Relaxed structures: V6WFe

Biaxial strain was applied to V6WFe in the (001) plane. Positive strain is tensile. Indices refer to the conventional cell of the ordered crystal (Amm2). The atoms and the rest of the lattice relaxed, so that the only stress is the imposed one.

V6WFe (Amm2), relaxed in r2SCAN+rVV10:
{"group": "Amm2", "cell": {"a": 4.201, "b": 5.954, "c": 8.305}, "sites": [["Fe", "2b", 0.5, 0, 0.2507], ["V", "2a", 0, 0, 0.9995], ["V", "2b", 0.5, 0, 0.7557], ["V", "4d", 0, 0.2467, 0.2522], ["V", "4e", 0.5, 0.246, 0.0035], ["W", "2a", 0, 0, 0.5037]]}

V6WFe (Amm2), relaxed in HISS:
{"group": "Amm2", "cell": {"a": 4.323, "b": 5.954, "c": 8.033}, "sites": [["Fe", "2b", 0.5, 0, 0.2514], ["V", "2a", 0, 0, 0.9894], ["V", "2b", 0.5, 0, 0.7599], ["V", "4d", 0, 0.2435, 0.2532], ["V", "4e", 0.5, 0.2454, 0.0029], ["W", "2a", 0, 0, 0.5083]]}

V6WFe (Amm2), relaxed in HSE06:
{"group": "Amm2", "cell": {"a": 4.302, "b": 5.927, "c": 8.133}, "sites": [["Fe", "2b", 0.5, 0, 0.2507], ["V", "2a", 0, 0, 0.9934], ["V", "2b", 0.5, 0, 0.7585], ["V", "4d", 0, 0.2463, 0.2531], ["V", "4e", 0.5, 0.2455, 0.0031], ["W", "2a", 0, 0, 0.5062]]}

V6WFe (Amm2), -0.5% biaxial strain in the (001) plane, relaxed in r2SCAN:
{"group": "Amm2", "cell": {"a": 4.196, "b": 5.939, "c": 8.368}, "sites": [["Fe", "2b", 0.5, 0, 0.2508], ["V", "2a", 0, 0, 0.9995], ["V", "2b", 0.5, 0, 0.7556], ["V", "4d", 0, 0.2468, 0.2521], ["V", "4e", 0.5, 0.2459, 0.0035], ["W", "2a", 0, 0, 0.5037]]}

V6WFe (Amm2), -0.5% biaxial strain in the (001) plane, relaxed in PBEsol:
{"group": "Amm2", "cell": {"a": 4.142, "b": 5.893, "c": 8.368}, "sites": [["Fe", "2b", 0.5, 0, 0.2511], ["V", "2a", 0, 0, 0.0013], ["V", "2b", 0.5, 0, 0.7548], ["V", "4d", 0, 0.2477, 0.252], ["V", "4e", 0.5, 0.2454, 0.0035], ["W", "2a", 0, 0, 0.5028]]}

V6WFe (Amm2), -0.5% biaxial strain in the (001) plane, relaxed in r2SCAN+rVV10:
{"group": "Amm2", "cell": {"a": 4.18, "b": 5.924, "c": 8.359}, "sites": [["Fe", "2b", 0.5, 0, 0.2508], ["V", "2a", 0, 0, 0.9998], ["V", "2b", 0.5, 0, 0.7555], ["V", "4d", 0, 0.2468, 0.2521], ["V", "4e", 0.5, 0.2458, 0.0035], ["W", "2a", 0, 0, 0.5036]]}

V6WFe (Amm2), -0.5% biaxial strain in the (001) plane, relaxed in HISS:
{"group": "Amm2", "cell": {"a": 4.301, "b": 5.924, "c": 8.075}, "sites": [["Fe", "2b", 0.5, 0, 0.2514], ["V", "2a", 0, 0, 0.9893], ["V", "2b", 0.5, 0, 0.7604], ["V", "4d", 0, 0.244, 0.2532], ["V", "4e", 0.5, 0.2453, 0.0028], ["W", "2a", 0, 0, 0.5079]]}

V6WFe (Amm2), -0.5% biaxial strain in the (001) plane, relaxed in HSE06:
{"group": "Amm2", "cell": {"a": 4.279, "b": 5.897, "c": 8.174}, "sites": [["Fe", "2b", 0.5, 0, 0.2507], ["V", "2a", 0, 0, 0.9936], ["V", "2b", 0.5, 0, 0.7584], ["V", "4d", 0, 0.2465, 0.253], ["V", "4e", 0.5, 0.2454, 0.003], ["W", "2a", 0, 0, 0.5061]]}

V6WFe (Amm2), +0.5% biaxial strain in the (001) plane, relaxed in r2SCAN:
{"group": "Amm2", "cell": {"a": 4.239, "b": 5.999, "c": 8.266}, "sites": [["Fe", "2b", 0.5, 0, 0.2506], ["V", "2a", 0, 0, 0.9989], ["V", "2b", 0.5, 0, 0.7559], ["V", "4d", 0, 0.2466, 0.2523], ["V", "4e", 0.5, 0.2462, 0.0035], ["W", "2a", 0, 0, 0.5041]]}

V6WFe (Amm2), +0.5% biaxial strain in the (001) plane, relaxed in PBEsol:
{"group": "Amm2", "cell": {"a": 4.184, "b": 5.952, "c": 8.269}, "sites": [["Fe", "2b", 0.5, 0, 0.2508], ["V", "2a", 0, 0, 0.0009], ["V", "2b", 0.5, 0, 0.7551], ["V", "4d", 0, 0.2476, 0.2521], ["V", "4e", 0.5, 0.2458, 0.0035], ["W", "2a", 0, 0, 0.5031]]}

V6WFe (Amm2), +0.5% biaxial strain in the (001) plane, relaxed in r2SCAN+rVV10:
{"group": "Amm2", "cell": {"a": 4.222, "b": 5.983, "c": 8.256}, "sites": [["Fe", "2b", 0.5, 0, 0.2506], ["V", "2a", 0, 0, 0.9992], ["V", "2b", 0.5, 0, 0.7558], ["V", "4d", 0, 0.2466, 0.2522], ["V", "4e", 0.5, 0.2461, 0.0035], ["W", "2a", 0, 0, 0.5039]]}

V6WFe (Amm2), +0.5% biaxial strain in the (001) plane, relaxed in HISS:
{"group": "Amm2", "cell": {"a": 4.345, "b": 5.983, "c": 7.992}, "sites": [["Fe", "2b", 0.5, 0, 0.2514], ["V", "2a", 0, 0, 0.9895], ["V", "2b", 0.5, 0, 0.7592], ["V", "4d", 0, 0.2429, 0.2531], ["V", "4e", 0.5, 0.2453, 0.003], ["W", "2a", 0, 0, 0.5087]]}

V6WFe (Amm2), +0.5% biaxial strain in the (001) plane, relaxed in HSE06:
{"group": "Amm2", "cell": {"a": 4.322, "b": 5.956, "c": 8.094}, "sites": [["Fe", "2b", 0.5, 0, 0.2506], ["V", "2a", 0, 0, 0.9931], ["V", "2b", 0.5, 0, 0.7582], ["V", "4d", 0, 0.2458, 0.2531], ["V", "4e", 0.5, 0.2456, 0.0032], ["W", "2a", 0, 0, 0.5065]]}

V6WFe (Amm2), +1% biaxial strain in the (001) plane, relaxed in r2SCAN:
{"group": "Amm2", "cell": {"a": 4.26, "b": 6.029, "c": 8.22}, "sites": [["Fe", "2b", 0.5, 0, 0.2505], ["V", "2a", 0, 0, 0.9987], ["V", "2b", 0.5, 0, 0.7559], ["V", "4d", 0, 0.2464, 0.2523], ["V", "4e", 0.5, 0.2463, 0.0035], ["W", "2a", 0, 0, 0.5043]]}

V6WFe (Amm2), +1% biaxial strain in the (001) plane, relaxed in PBEsol:
{"group": "Amm2", "cell": {"a": 4.205, "b": 5.982, "c": 8.223}, "sites": [["Fe", "2b", 0.5, 0, 0.2507], ["V", "2a", 0, 0, 0.0007], ["V", "2b", 0.5, 0, 0.7552], ["V", "4d", 0, 0.2475, 0.2521], ["V", "4e", 0.5, 0.2459, 0.0035], ["W", "2a", 0, 0, 0.5032]]}

V6WFe (Amm2), +1% biaxial strain in the (001) plane, relaxed in r2SCAN+rVV10:
{"group": "Amm2", "cell": {"a": 4.243, "b": 6.013, "c": 8.21}, "sites": [["Fe", "2b", 0.5, 0, 0.2506], ["V", "2a", 0, 0, 0.9989], ["V", "2b", 0.5, 0, 0.7558], ["V", "4d", 0, 0.2464, 0.2523], ["V", "4e", 0.5, 0.2462, 0.0035], ["W", "2a", 0, 0, 0.5041]]}

V6WFe (Amm2), +1% biaxial strain in the (001) plane, relaxed in HISS:
{"group": "Amm2", "cell": {"a": 4.366, "b": 6.013, "c": 7.949}, "sites": [["Fe", "2b", 0.5, 0, 0.2515], ["V", "2a", 0, 0, 0.9895], ["V", "2b", 0.5, 0, 0.7586], ["V", "4d", 0, 0.242, 0.2531], ["V", "4e", 0.5, 0.2454, 0.003], ["W", "2a", 0, 0, 0.5092]]}

V6WFe (Amm2), +1% biaxial strain in the (001) plane, relaxed in HSE06:
{"group": "Amm2", "cell": {"a": 4.344, "b": 5.986, "c": 8.051}, "sites": [["Fe", "2b", 0.5, 0, 0.2506], ["V", "2a", 0, 0, 0.993], ["V", "2b", 0.5, 0, 0.758], ["V", "4d", 0, 0.2453, 0.2531], ["V", "4e", 0.5, 0.2457, 0.0032], ["W", "2a", 0, 0, 0.5068]]}

V6WFe (Amm2), +1% biaxial strain in the (001) plane, other dimensions held, relaxed in r2SCAN:
{"group": "Amm2", "cell": {"a": 4.26, "b": 6.029, "c": 8.314}, "sites": [["Fe", "2b", 0.5, 0, 0.2506], ["V", "2a", 0, 0, 0.9986], ["V", "2b", 0.5, 0, 0.756], ["V", "4d", 0, 0.2465, 0.2523], ["V", "4e", 0.5, 0.2464, 0.0035], ["W", "2a", 0, 0, 0.5042]]}

V6WFe (Amm2), +1% biaxial strain in the (001) plane, other dimensions held, relaxed in PBEsol:
{"group": "Amm2", "cell": {"a": 4.205, "b": 5.982, "c": 8.317}, "sites": [["Fe", "2b", 0.5, 0, 0.2508], ["V", "2a", 0, 0, 0.0006], ["V", "2b", 0.5, 0, 0.7551], ["V", "4d", 0, 0.2475, 0.2521], ["V", "4e", 0.5, 0.246, 0.0035], ["W", "2a", 0, 0, 0.5032]]}

V6WFe (Amm2), +1% biaxial strain in the (001) plane, other dimensions held, relaxed in r2SCAN+rVV10:
{"group": "Amm2", "cell": {"a": 4.243, "b": 6.013, "c": 8.305}, "sites": [["Fe", "2b", 0.5, 0, 0.2506], ["V", "2a", 0, 0, 0.9988], ["V", "2b", 0.5, 0, 0.7559], ["V", "4d", 0, 0.2465, 0.2522], ["V", "4e", 0.5, 0.2463, 0.0035], ["W", "2a", 0, 0, 0.5041]]}

V6WFe (Amm2), +1% biaxial strain in the (001) plane, other dimensions held, relaxed in HISS:
{"group": "Amm2", "cell": {"a": 4.366, "b": 6.013, "c": 8.033}, "sites": [["Fe", "2b", 0.5, 0, 0.2515], ["V", "2a", 0, 0, 0.9889], ["V", "2b", 0.5, 0, 0.7595], ["V", "4d", 0, 0.2427, 0.2531], ["V", "4e", 0.5, 0.2455, 0.003], ["W", "2a", 0, 0, 0.5089]]}

V6WFe (Amm2), +1% biaxial strain in the (001) plane, other dimensions held, relaxed in HSE06:
{"group": "Amm2", "cell": {"a": 4.344, "b": 5.986, "c": 8.136}, "sites": [["Fe", "2b", 0.5, 0, 0.2506], ["V", "2a", 0, 0, 0.9924], ["V", "2b", 0.5, 0, 0.7587], ["V", "4d", 0, 0.2459, 0.2532], ["V", "4e", 0.5, 0.2457, 0.0031], ["W", "2a", 0, 0, 0.5067]]}
